Relaxed structures: Hf4CN3

A uniaxial stress strained Hf4CN3 along [100]. Positive strain is tensile. Indices refer to the conventional cell of the ordered crystal (Cmmm). On the cubic axes of the simpler crystal in which C and N aren't told apart, [100] is of the type <110>. The atoms and the rest of the lattice relaxed, so that the only stress is the imposed one.

Hf4CN3 (Cmmm), -3% uniaxial strain along [100], relaxed in PBEsol (VASP):
{"group": "Cmmm", "cell": {"a": 6.201, "b": 9.06, "c": 3.237}, "sites": [["C", "2c", 0, 0.5, 0.5], ["Hf", "4g", 0.2486, 0.5, 0], ["Hf", "4j", 0, 0.2521, 0.5], ["N", "2d", 0, 0, 0.5], ["N", "4e", 0.25, 0.25, 0]]}

Hf4CN3 (Cmmm), -1.5% uniaxial strain along [100], relaxed in PBEsol (VASP):
{"group": "Cmmm", "cell": {"a": 6.297, "b": 9.049, "c": 3.217}, "sites": [["C", "2c", 0, 0.5, 0.5], ["Hf", "4g", 0.248, 0.5, 0], ["Hf", "4j", 0, 0.2521, 0.5], ["N", "2d", 0, 0, 0.5], ["N", "4e", 0.25, 0.25, 0]]}

Hf4CN3 (Cmmm), +1.5% uniaxial strain along [100], relaxed in PBEsol (VASP):
{"group": "Cmmm", "cell": {"a": 6.489, "b": 9.021, "c": 3.182}, "sites": [["C", "2c", 0, 0.5, 0.5], ["Hf", "4g", 0.2466, 0.5, 0], ["Hf", "4j", 0, 0.2516, 0.5], ["N", "2d", 0, 0, 0.5], ["N", "4e", 0.25, 0.25, 0]]}

Hf4CN3 (Cmmm), +3% uniaxial strain along [100], relaxed in PBEsol (VASP):
{"group": "Cmmm", "cell": {"a": 6.585, "b": 9.004, "c": 3.166}, "sites": [["C", "2c", 0, 0.5, 0.5], ["Hf", "4g", 0.2457, 0.5, 0], ["Hf", "4j", 0, 0.2513, 0.5], ["N", "2d", 0, 0, 0.5], ["N", "4e", 0.25, 0.25, 0]]}

Hf4CN3 (Cmmm), +3% uniaxial strain along [100], other dimensions held, relaxed in PBEsol (VASP):
{"group": "Cmmm", "cell": {"a": 6.585, "b": 9.036, "c": 3.199}, "sites": [["C", "2c", 0, 0.5, 0.5], ["Hf", "4g", 0.2456, 0.5, 0], ["Hf", "4j", 0, 0.2514, 0.5], ["N", "2d", 0, 0, 0.5], ["N", "4e", 0.25, 0.25, 0]]}
